Relaxed structures: Zr4TiN5

In Zr4TiN5, every Ti atom was replaced by Nb or Hf. Each began in the structure of Zr4TiN5, and the atoms and the lattice relaxed within its symmetry.

Zr4TiN5 (R-3m), relaxed in LDA (SIESTA):
{"group": "R-3m", "cell": {"a": 3.164, "c": 38.625}, "sites": [["N", "3a", 0, 0, 0], ["N", "6c", 0, 0, 0.1966], ["N", "6c", 0, 0, 0.402], ["Ti", "3b", 0, 0, 0.5], ["Zr", "6c", 0, 0, 0.1029], ["Zr", "6c", 0, 0, 0.2992]]}

Zr4NbN5 (R-3m), relaxed in LDA (SIESTA):
{"group": "R-3m", "cell": {"a": 3.182, "c": 38.945}, "sites": [["N", "3a", 0, 0, 0], ["N", "6c", 0, 0, 0.1983], ["N", "6c", 0, 0, 0.4013], ["Nb", "3b", 0, 0, 0.5], ["Zr", "6c", 0, 0, 0.1016], ["Zr", "6c", 0, 0, 0.2996]]}

Zr4HfN5 (R-3m), relaxed in r2SCAN (VASP):
{"group": "R-3m", "cell": {"a": 3.232, "c": 39.643}, "sites": [["Hf", "3b", 0, 0, 0.5], ["N", "3a", 0, 0, 0], ["N", "6c", 0, 0, 0.1982], ["N", "6c", 0, 0, 0.4002], ["Zr", "6c", 0, 0, 0.1001], ["Zr", "6c", 0, 0, 0.2996]]}

Zr4HfN5 (R-3m), relaxed in LDA (SIESTA):
{"group": "R-3m", "cell": {"a": 3.196, "c": 39.159}, "sites": [["Hf", "3b", 0, 0, 0.5], ["N", "3a", 0, 0, 0], ["N", "6c", 0, 0, 0.1985], ["N", "6c", 0, 0, 0.4003], ["Zr", "6c", 0, 0, 0.1002], ["Zr", "6c", 0, 0, 0.2997]]}
